Ru7Rh3 (P-6m2)

The starting structure is that of Ru (P6_3/mmc), with 3/10 of the Ru replaced by Rh in one ordered arrangement.

GPAW relaxed the cell in PBEsol, with GPAW's PBE PAW data sets, plane waves to 550 eV, Gaussian smearing of 0.1 eV. A copy was also relaxed with the machine-learned potential PET-OMAD-S.

Computing times, on virtual CPUs of a shared server
Method | k-points | One run
PBEsol (GPAW) | 13×13×2 | 2.4 min on 8 CPUs
LAK (VASP) | 13×13×2 | not given
PET-OMAD-S | n/a | under 1 s on 1 CPU
One run is the wall time to compute the 10-atom cell from scratch, at fixed geometry with those k-points, plus any analysis of its bands, orbitals and charges, which differs between methods.

The density of states is a broadened average over interpolated bands, and can be 20% or more from the value at the Fermi level itself. The k-mesh alone can make changes of about 3% in the density of states, so its trend here is hardly resolved.

The crystal is hexagonal (P-6m2). Its primitive cell in POSCAR format:
Ru7Rh3
1.0
2.6938 0 0
-1.3469 2.3329 0
0 0 21.3325
Ru Rh
7 3
Direct
0 0 0.203
0.3333 0.6667 0.3012
0 0 0.4006
0.3333 0.6667 0.5
0 0 0.5994
0.3333 0.6667 0.6988
0 0 0.797
0 0 0
0.3333 0.6667 0.1028
0.3333 0.6667 0.8972

At 0 K, PET-OMAD-S finds no imaginary vibration at the zone centre.

Property | PBEsol | PET-OMAD-S
Formation energy (eV/atom) | 0.003 | 0.006
Bulk modulus (GPa) | n/a | 317
Density of states within 0.4 eV of E_F (states/eV per atom) | 1.00 | n/a